Relaxed structures: LiPdAl2

In LiPdAl2, every Al atom was replaced by Ga or In. Each began in the structure of LiPdAl2, and the atoms and the lattice relaxed within its symmetry.

LiPdAl2 (Fm-3m), relaxed in PBEsol (Quantum ESPRESSO):
{"group": "Fm-3m", "cell": {"a": 6.046}, "sites": [["Al", "8c", 0.25, 0.25, 0.25], ["Li", "4a", 0, 0, 0], ["Pd", "4b", 0, 0, 0.5]]}

LiPdAl2 (Fm-3m), relaxed in LAK (VASP):
{"group": "Fm-3m", "cell": {"a": 6.107}, "sites": [["Al", "8c", 0.25, 0.25, 0.25], ["Li", "4a", 0, 0, 0], ["Pd", "4b", 0, 0, 0.5]]}

LiPdGa2 (Fm-3m), relaxed in PBEsol (Quantum ESPRESSO):
{"group": "Fm-3m", "cell": {"a": 6.078}, "sites": [["Ga", "8c", 0.25, 0.25, 0.25], ["Li", "4a", 0, 0, 0], ["Pd", "4b", 0, 0, 0.5]]}

LiPdGa2 (Fm-3m), relaxed in LAK (VASP):
{"group": "Fm-3m", "cell": {"a": 6.21}, "sites": [["Ga", "8c", 0.25, 0.25, 0.25], ["Li", "4a", 0, 0, 0], ["Pd", "4b", 0, 0, 0.5]]}

LiPdIn2 (Fm-3m), relaxed in PBEsol (Quantum ESPRESSO):
{"group": "Fm-3m", "cell": {"a": 6.506}, "sites": [["In", "8c", 0.25, 0.25, 0.25], ["Li", "4a", 0, 0, 0], ["Pd", "4b", 0, 0, 0.5]]}

LiPdIn2 (Fm-3m), relaxed in LAK (VASP):
{"group": "Fm-3m", "cell": {"a": 6.706}, "sites": [["In", "8c", 0.25, 0.25, 0.25], ["Li", "4a", 0, 0, 0], ["Pd", "4b", 0, 0, 0.5]]}

LiPdGa2 (Fm-3m), held on the lattice of LiPdAl2, relaxed in PBEsol (Quantum ESPRESSO):
{"group": "Fm-3m", "cell": {"a": 6.046}, "sites": [["Ga", "8c", 0.25, 0.25, 0.25], ["Li", "4a", 0, 0, 0], ["Pd", "4b", 0, 0, 0.5]]}

LiPdGa2 (Fm-3m), held on the lattice of LiPdAl2, relaxed in PBE (VASP):
{"group": "Fm-3m", "cell": {"a": 6.107}, "sites": [["Ga", "8c", 0.25, 0.25, 0.25], ["Li", "4a", 0, 0, 0], ["Pd", "4b", 0, 0, 0.5]]}

LiPdGa2 (Fm-3m), held on the lattice of LiPdAl2, relaxed in LAK (VASP):
{"group": "Fm-3m", "cell": {"a": 6.107}, "sites": [["Ga", "8c", 0.25, 0.25, 0.25], ["Li", "4a", 0, 0, 0], ["Pd", "4b", 0, 0, 0.5]]}
